Relaxed structures: PtNiGeSi

Films of PtNiGeSi with (010) faces were cut to different thicknesses. Each has the bulk's composition, and bare surfaces. Indices refer to the conventional cell of the ordered crystal (Pmc21). The in-plane lattice was held at the bulk's, and all atoms relaxed.

The (010) surface of PtNiGeSi (Pmc21), 5.9 Å film, relaxed in PBEsol (VASP):
8
Lattice="5.4137 0 0 0 3.5162 0 0 0 17.9926" pbc="T T F"
Pt 2.787 0 6.813
Ge 4.487 1.758 6.983
Si 0.955 0 8.236
Ni 2.597 1.758 8.752
Ni 5.304 1.758 9.241
Si 3.662 0 9.757
Ge 1.78 1.758 11.009
Pt 0.08 0 11.18

The (010) surface of PtNiGeSi (Pmc21), 11.8 Å film, relaxed in PBEsol (VASP):
16
Lattice="5.4137 0 0 0 3.5162 0 0 0 23.8871" pbc="T T F"
Pt 2.832 0 6.809
Ge 4.554 1.758 6.966
Si 0.953 0 8.162
Ni 2.665 1.758 8.722
Ni 5.334 1.758 9.282
Si 3.717 0 9.77
Ge 1.694 1.758 10.844
Pt 5.321 0 11.512
Pt 2.614 0 12.376
Ge 4.401 1.758 13.043
Si 1.01 0 14.117
Ni 2.627 1.758 14.605
Ni 5.371 1.758 15.165
Si 3.66 0 15.725
Ge 1.847 1.758 16.921
Pt 0.125 0 17.078

The (010) surface of PtNiGeSi (Pmc21), 17.7 Å film, relaxed in PBEsol (VASP):
24
Lattice="5.4137 0 0 0 3.5162 0 0 0 29.7815" pbc="T T F"
Pt 2.861 0 6.812
Ge 4.592 1.758 6.95
Si 0.967 0 8.144
Ni 2.685 1.758 8.718
Ni 5.361 1.758 9.281
Si 3.751 0 9.736
Ge 1.723 1.758 10.842
Pt 5.334 0 11.5
Pt 2.622 0 12.389
Ge 4.404 1.758 13.027
Si 0.967 0 14.062
Ni 2.629 1.758 14.594
Ni 5.336 1.758 15.187
Si 3.674 0 15.719
Ge 1.697 1.758 16.755
Pt 5.329 0 17.393
Pt 2.627 0 18.281
Ge 4.43 1.758 18.94
Si 1.044 0 20.046
Ni 2.654 1.758 20.5
Ni 5.392 1.758 21.063
Si 3.673 0 21.638
Ge 1.885 1.758 22.831
Pt 0.154 0 22.969
